SrPb2Zr2Nb2O12 (R-3m)

This crystal was modelled from Sr3Zr2Nb2O12 (R-3m) by replacing 66.7% of the Sr by Ba in an ordered pattern, then replacing Ba by Pb.

Structure relaxed by PBEsol in the program VASP. Also run on that structure: the hybrid HSE06@PBE (GPAW) and LAK (VASP). Relaxed separately: the machine-learned potential SevenNet-0+D3(BJ).

Computing times, on virtual CPUs of a shared server
Method | k-points | One run
PBEsol (VASP) | 4×4×4 | not given
LAK (VASP) | 4×4×4 | not given
HSE06@PBE (GPAW) | 2×2×2 | 4.5 min on 6 CPUs
SevenNet-0+D3(BJ) | n/a | under 1 s on 1 CPU
One run is the wall time to compute the 19-atom cell from scratch, at fixed geometry with those k-points, plus any analysis of its bands, orbitals and charges, which differs between methods.

A machine-learned potential finds that this structure, once disturbed, distorts and gains at least 18 meV per atom. Spin-orbit coupling is left out of the properties listed below, though the crystal holds Pb.

Property | Method and value
Band gap (eV) | PBEsol gives 2.21, HSE06@PBE gives 4.12, LAK gives 2.84
Formation energy (eV/atom) | PBEsol gives −2.723, SevenNet-0+D3(BJ) gives −2.607
Volume per atom (Å³) | PBEsol gives 13.94, SevenNet-0+D3(BJ) gives 14.45
Harmonic-mean electron mass (m_e) | PBEsol gives 0.533
Harmonic-mean hole mass (m_e) | PBEsol gives 1.54

In PBEsol the gap is direct; the valence edge is mainly O p; the conduction edge is mainly Nb d.

At 0 K, SevenNet-0+D3(BJ) finds it unstable, with imaginary vibration at the zone centre (down to 147i cm⁻¹).

Trigonal, R-3m (No. 166, hexagonal axes), with a = 5.767 Å, c = 27.580 Å
O 18h (0.1541, 0.3083, 0.0828), 9e (0, 1/2, 0), 9d (0, 1/2, 1/2)
Pb 6c (0, 0, 0.2575)
Sr 3a (0, 0, 0)
Zr 6c (0, 0, 0.3809)
Nb 6c (0, 0, 0.1288)

Zr has 6 O at 2.04 to 2.12 Å; Nb has 6 O at 1.96 to 2.00 Å.